Computed properties of LaGe4C4 (P-6m2)

This crystal was modelled from LaC8 (P6/mmm) by replacing 50% of the C by B in an ordered pattern, then replacing B by Ge.

Structure relaxed by r2SCAN in the program VASP. Relaxed separately: PBEsol (Quantum ESPRESSO), the machine-learned potential PET-OMAD-S and PBEsol+D3(BJ) (GPAW).

Computing times, on virtual CPUs of a shared Intel Xeon server
Method | k-points | One run
r2SCAN (VASP) | 6×6×6 | not given
r2SCAN (GPAW) | 6×6×6 | 4.3 min on 4 CPUs
PBEsol (Quantum ESPRESSO) | 6×6×6 | not given
PBEsol+D3(BJ) (GPAW) | 6×6×6 | 3.4 min on 2 CPUs
SCAN (GPAW) | 6×6×6 | 7.7 min on 2 CPUs
HSE06 (VASP) | 6×6×6 | not given
HSEsol (VASP) | 6×6×6 | not given
PET-OMAD-S | n/a | under 1 s on 1 CPU
One run is the wall time to compute the 9-atom cell from scratch, at fixed geometry with those k-points, plus any analysis of its bands, orbitals and charges, which differs between methods. HSE06 (VASP) takes its exact exchange from every second k-point along each axis. HSEsol (VASP) takes its exact exchange from every second k-point along each axis.

A machine-learned potential finds that this structure, once disturbed, distorts and gains at least 290 meV per atom. The formation energy's elemental references include diamond-cubic C. The density of states is a broadened average over interpolated bands, and can be 20% or more from the value at the Fermi level itself.

The crystal is hexagonal, P-6m2 (No. 187), with a = 6.534 Å, c = 4.827 Å. Its sites are Ge 1d (1/3, 2/3, 1/2), 3k (0.3425, 0.1712, 1/2); C 1f (2/3, 1/3, 1/2), 3k (0.1650, 0.3299, 1/2); La 1a (0, 0, 0).

Formation energy (eV/atom): r2SCAN gives 0.670, PBEsol gives 0.746, PET-OMAD-S gives 0.731, PBEsol+D3(BJ) gives 0.815
Volume per atom (Å³): r2SCAN gives 19.83, PBEsol gives 19.40, PET-OMAD-S gives 19.55, PBEsol+D3(BJ) gives 18.93
Density of states at E_F (states/eV per atom): r2SCAN gives 0.36, PBEsol gives 0.38, PBEsol+D3(BJ) gives 0.38

It has no band gap in r2SCAN. It has none in HSE06 or HSEsol either.

At 0 K, PET-OMAD-S finds it unstable, with imaginary vibration at the zone centre (down to 240i cm⁻¹). In r2SCAN it is unstable against its elements.